Relaxed structures: In2Ga3P5

In In2Ga3P5, one P atom in 15 (next to 4 Ga) was replaced by As or Sn. All runs used one cell of 30 atoms, in which the atoms and the lattice relaxed.

In2Ga3P5 (Cm), relaxed in PBE (VASP):
{"group": "Cm", "cell": {"a": 6.95, "b": 20.161, "c": 4.01, "beta": 125.22}, "sites": [["Ga", "2a", 0.4959, 0.5, 0.9959], ["Ga", "4b", 0.4983, 0.0939, 0.9983], ["In", "4b", 0.0009, 0.1966, 0.0009], ["P", "2a", 0.2372, 0, 0.7373], ["P", "4b", 0.2355, 0.4066, 0.7355], ["P", "4b", 0.2738, 0.1936, 0.7738]]}

As substituting for P (next to 4 Ga) in In2Ga3P5 (Cm), 1 in 15, relaxed in PBE (VASP):
30
Lattice="-4.0231 0 -5.6972 -8.0432 0 5.6951 2.0116 10.1021 2.8486" pbc="T T T"
Ga -6.029 1.907 -2.869
Ga -2.018 1.955 -2.826
In -2.006 6.138 -2.835
P -8.034 1.896 -1.522
P -4.032 1.897 -1.496
P -4.021 6.185 -1.294
Ga -7.989 0 -0.065
Ga -0.056 0 -0.064
Ga -4.02 0 -0.023
In -8.043 3.966 0.011
In -4.029 3.976 0.015
In 0.006 3.964 0.013
Ga -0.006 8.147 0.023
Ga -4.017 8.195 -0.02
As -10.057 0 1.343
P -6.019 0 1.349
P -2.021 0 1.35
P -6.022 8.206 1.326
P -2.021 8.205 1.353
P -10.054 3.934 1.56
P -6.036 3.917 1.566
P -2.009 3.917 1.554
Ga -6.031 1.899 2.835
In -6.032 6.136 2.86
In -2.017 6.126 2.864
P -8.044 1.9 4.185
P -8.043 6.168 4.408
P -4.025 6.185 4.414
Ga -4.02 8.203 5.683
P -6.033 8.202 7.033

Sn substituting for P (next to 4 Ga) in In2Ga3P5 (Cm), 1 in 15, relaxed in PBE (VASP):
30
Lattice="-4.0303 0 -5.7151 -8.1146 0 5.7534 2.0151 10.155 2.8576" pbc="T T T"
Ga -6.047 1.943 -2.882
Ga -2.069 2.058 -2.798
P -8.048 1.92 -1.535
P -4.074 1.936 -1.455
P -4.027 6.204 -1.302
Ga -7.955 0 -0.11
Ga -0.169 0 -0.122
Ga -4.043 0 -0.011
Ga -4.032 8.212 -0.024
In -8.099 3.968 0.05
In -4.074 4.013 0.06
Ga -0.054 8.097 0.06
P -6.033 8.235 1.322
Sn -10.098 0 1.373
P -6.032 0 1.365
P -2.055 0 1.373
P -2.059 8.219 1.403
P -10.118 4.003 1.612
P -6.09 3.951 1.614
P -2.012 3.951 1.555
Ga -6.068 1.907 2.861
In -2.059 6.142 2.918
In -10.114 6.199 2.915
In -6.084 6.187 2.908
P -8.11 1.909 4.227
P -8.103 6.152 4.47
P -4.075 6.204 4.472
Ga -4.053 8.248 5.719
In -8.098 3.956 5.773
P -6.094 8.246 7.085
